Crystal record: Sr4Ca2SnGeTe8 (C2/m)

Sr4Ca2SnGeTe8 was modelled from Sr2CaSnTe4 (P2/m) by replacing 50% of the Sn by Ge in an ordered pattern.

HSE06: hybrid DFT (VASP), gave the structure
r2SCAN: meta-GGA DFT (VASP), relaxed for itself
PET-OMat-S: machine-learned potential, relaxed for itself
PBEsol: plane-wave DFT (VASP), relaxed for itself

Computing times, on virtual CPUs of a shared AMD EPYC server
Method | k-points | One run
HSE06 (VASP) | 2×2×2 | 10 min on 16 CPUs
PBEsol (VASP) | 4×4×4 | 4.7 min on 8 CPUs
r2SCAN (VASP) | 4×4×4 | 4.7 min on 16 CPUs
PET-OMat-S | n/a | under 1 s on 1 CPU
One run is the wall time to compute the 16-atom cell from scratch, at fixed geometry with those k-points, plus any analysis of its bands, orbitals and charges, which differs between methods. Semilocal runs correct the energies, forces and stresses of HSE06 (VASP) for a coarse k-mesh, and a single run's time leaves them out.

Spin-orbit coupling is left out of the properties listed below, though the crystal holds Te. The HSE06 k-mesh is coarse, which can put its gap about 0.1 eV off.

The crystal is monoclinic, C2/m (No. 12), with a = 15.937 Å, b = 9.183 Å, c = 9.207 Å, β = 125.3°. Its sites are Ca 4e (1/4, 1/4, 0); Sr 2a (0, 0, 0), 2b (0, 1/2, 0), 4f (1/4, 1/4, 1/2); Ge 2c (0, 0, 1/2); Sn 2d (0, 1/2, 1/2); Te 4i (0.2399, 0, 0.748), 4i (0.2542, 0, 0.246), 8j (0.0043, 0.244, 0.740). Sr has 6 Te at 3.31 to 3.38 Å; Ca has 6 Te at 3.20 Å; Sn has 6 Te at 3.20 Å.

Band gap (eV): HSE06 gives 2.20, r2SCAN gives 1.92, PBEsol gives 1.59
Formation energy (eV/atom): HSE06 gives −1.426, r2SCAN gives −1.485, PET-OMat-S gives −1.299, PBEsol gives −1.283
Volume per atom (Å³): HSE06 gives 34.37, r2SCAN gives 34.60, PET-OMat-S gives 34.87, PBEsol gives 33.16
Bulk modulus (GPa): PET-OMat-S gives 35

In HSE06 the gap is indirect.

At 0 K, PET-OMat-S finds no imaginary vibration at the zone centre.